Relaxed structures: SiO2

Shear strain was applied to SiO2 between [001] and [100]. The strain is the decrease of the right angle between them, in hundredths of a radian. Only the atoms relaxed in the strained cells.

SiO2 (P42/mnm), +1.2% shear strain between [001] and [100], relaxed in PBE (VASP):
{"group": "P2_1/c", "cell": {"a": 2.694, "b": 4.234, "c": 4.99, "beta": 121.98}, "sites": [["O", "4e", 0.3073, 0.6932, 0.3068], ["Si", "2a", 0, 0, 0]]}

SiO2 (P42/mnm), +2.4% shear strain between [001] and [100], relaxed in PBE (VASP):
{"group": "P2_1/c", "cell": {"a": 2.694, "b": 4.234, "c": 4.963, "beta": 121.48}, "sites": [["O", "4e", 0.3077, 0.693, 0.3066], ["Si", "2a", 0, 0, 0]]}

SiO2 (P42/mnm), +3.6% shear strain between [001] and [100], relaxed in PBE (VASP):
{"group": "P2_1/c", "cell": {"a": 2.694, "b": 4.234, "c": 4.936, "beta": 120.99}, "sites": [["O", "4e", 0.308, 0.6929, 0.3063], ["Si", "2a", 0, 0, 0]]}
